Relaxed structures: WCrO6

In WCrO6, every W atom was replaced by Mo or Te. Each began in the structure of WCrO6, and the atoms and the lattice relaxed within its symmetry.

TeCrO6 (Pm), held on the lattice of WCrO6, relaxed in PBE+D3(BJ) (VASP):
{"group": "Pm", "cell": {"a": 3.922, "b": 6.452, "c": 5.076, "beta": 111.77}, "sites": [["Cr", "1a", 0.8009, 0, 0.9139], ["O", "1a", 0.4319, 0, 0.6442], ["O", "1a", 0.6993, 0, 0.1876], ["O", "1b", 0.2961, 0.5, 0.4948], ["O", "1b", 0.5867, 0.5, 0.0576], ["O", "2c", 0.035, 0.237, 0.9104], ["Te", "1b", 0.1152, 0.5, 0.113]]}
